Relaxed structures: Mn2O3

In Mn2O3, every Mn atom was replaced by V or Fe. Each began in the structure of Mn2O3, and the atoms and the lattice relaxed within its symmetry.

Mn2O3 (R-3c), spin-polarized, unstable to distortion according to a learned potential, relaxed in PBE (VASP):
{"group": "R-3c", "cell": {"a": 4.999, "c": 13.988}, "sites": [["Mn", "12c", 0, 0, 0.1516], ["O", "18e", 0, 0.3086, 0.25]]}

V2O3 (R-3c), spin-polarized, relaxed in PBE (VASP):
{"group": "R-3c", "cell": {"a": 4.917, "c": 14.181}, "sites": [["O", "18e", 0, 0.3191, 0.75], ["V", "12c", 0, 0, 0.157]]}

Fe2O3 (R-3c), spin-polarized, relaxed in PBE (VASP):
{"group": "R-3c", "cell": {"a": 5.041, "c": 13.866}, "sites": [["Fe", "12c", 0, 0, 0.1418], ["O", "18e", 0, 0.3124, 0.25]]}
